Relaxed structures: Pd3Ag

In Pd3Ag, a fraction x of the Ag atoms was replaced by Au. Every composition used one cell of 12 atoms with 3 of these sites, and the atoms and the lattice relaxed.

Pd3Ag (R-3m), relaxed in r2SCAN (our DFT code):
{"group": "R-3m", "cell": {"a": 5.583, "c": 6.859}, "sites": [["Ag", "3a", 0, 0, 0], ["Pd", "9e", 0, 0.5, 0]]}

Pd3Ag (R-3m), relaxed in PBEsol (our DFT code):
{"group": "R-3m", "cell": {"a": 5.53, "c": 6.796}, "sites": [["Ag", "3a", 0, 0, 0], ["Pd", "9e", 0, 0.5, 0]]}

Pd3Ag (R-3m), relaxed in N12 (VASP):
{"group": "R-3m", "cell": {"a": 5.569, "c": 6.839}, "sites": [["Ag", "3a", 0, 0, 0], ["Pd", "9e", 0, 0.5, 0]]}

Pd3Ag (R-3m), relaxed in r2SCAN+SOC (our DFT code):
{"group": "R-3m", "cell": {"a": 5.583, "c": 6.859}, "sites": [["Ag", "3a", 0, 0, 0], ["Pd", "9e", 0, 0.5, 0]]}

Pd9Ag2Au (P-3m1), relaxed in PBEsol (our DFT code):
{"group": "P-3m1", "cell": {"a": 5.535, "c": 6.803}, "sites": [["Ag", "2d", "1/3", "2/3", 0.6652], ["Au", "1a", 0, 0, 0], ["Pd", "3e", 0, 0.5, 0], ["Pd", "6i", 0.1666, 0.3332, 0.3333]]}

Pd9Ag2Au (P-3m1), relaxed in N12 (VASP):
{"group": "P-3m1", "cell": {"a": 5.572, "c": 6.847}, "sites": [["Ag", "2d", "1/3", "2/3", 0.6653], ["Au", "1a", 0, 0, 0], ["Pd", "3e", 0, 0.5, 0], ["Pd", "6i", 0.1666, 0.3332, 0.3333]]}

Pd9Ag2Au (P-3m1), relaxed in r2SCAN+SOC (our DFT code):
{"group": "P-3m1", "cell": {"a": 5.584, "c": 6.866}, "sites": [["Ag", "2d", "1/3", "2/3", 0.6647], ["Au", "1a", 0, 0, 0], ["Pd", "3e", 0, 0.5, 0], ["Pd", "6i", 0.1664, 0.3329, 0.333]]}

Pd9Ag2Au (P-3m1), relaxed in HSE06 (our DFT code):
{"group": "P-3m1", "cell": {"a": 5.591, "c": 6.882}, "sites": [["Ag", "2d", "1/3", "2/3", 0.6649], ["Au", "1a", 0, 0, 0], ["Pd", "3e", 0, 0.5, 0], ["Pd", "6i", 0.1664, 0.3329, 0.3329]]}

Pd9AgAu2 (P-3m1), relaxed in PBEsol (our DFT code):
{"group": "P-3m1", "cell": {"a": 5.541, "c": 6.81}, "sites": [["Ag", "1b", 0, 0, 0.5], ["Au", "2d", "1/3", "2/3", 0.1688], ["Pd", "3f", 0, 0.5, 0.5], ["Pd", "6i", 0.1668, 0.3336, 0.8335]]}

Pd9AgAu2 (P-3m1), relaxed in r2SCAN+SOC (our DFT code):
{"group": "P-3m1", "cell": {"a": 5.587, "c": 6.871}, "sites": [["Ag", "1b", 0, 0, 0.5], ["Au", "2d", "1/3", "2/3", 0.1694], ["Pd", "3f", 0, 0.5, 0.5], ["Pd", "6i", 0.167, 0.3339, 0.8339]]}

Pd9AgAu2 (P-3m1), relaxed in HSE06 (our DFT code):
{"group": "P-3m1", "cell": {"a": 5.594, "c": 6.883}, "sites": [["Ag", "1b", 0, 0, 0.5], ["Au", "2d", "1/3", "2/3", 0.1691], ["Pd", "3f", 0, 0.5, 0.5], ["Pd", "6i", 0.167, 0.3339, 0.8339]]}

Pd3Au (R-3m), relaxed in r2SCAN (our DFT code):
{"group": "R-3m", "cell": {"a": 5.596, "c": 6.877}, "sites": [["Au", "3a", 0, 0, 0], ["Pd", "9e", 0, 0.5, 0]]}

Pd3Au (R-3m), relaxed in PBEsol (our DFT code):
{"group": "R-3m", "cell": {"a": 5.547, "c": 6.814}, "sites": [["Au", "3a", 0, 0, 0], ["Pd", "9e", 0, 0.5, 0]]}

Pd3Au (R-3m), relaxed in N12 (VASP):
{"group": "R-3m", "cell": {"a": 5.582, "c": 6.856}, "sites": [["Au", "3a", 0, 0, 0], ["Pd", "9e", 0, 0.5, 0]]}

Pd3Au (R-3m), relaxed in r2SCAN+SOC (our DFT code):
{"group": "R-3m", "cell": {"a": 5.591, "c": 6.872}, "sites": [["Au", "3a", 0, 0, 0], ["Pd", "9e", 0, 0.5, 0]]}

Pd3Au (R-3m), relaxed in HSE06 (our DFT code):
{"group": "R-3m", "cell": {"a": 5.598, "c": 6.881}, "sites": [["Au", "3a", 0, 0, 0], ["Pd", "9e", 0, 0.5, 0]]}
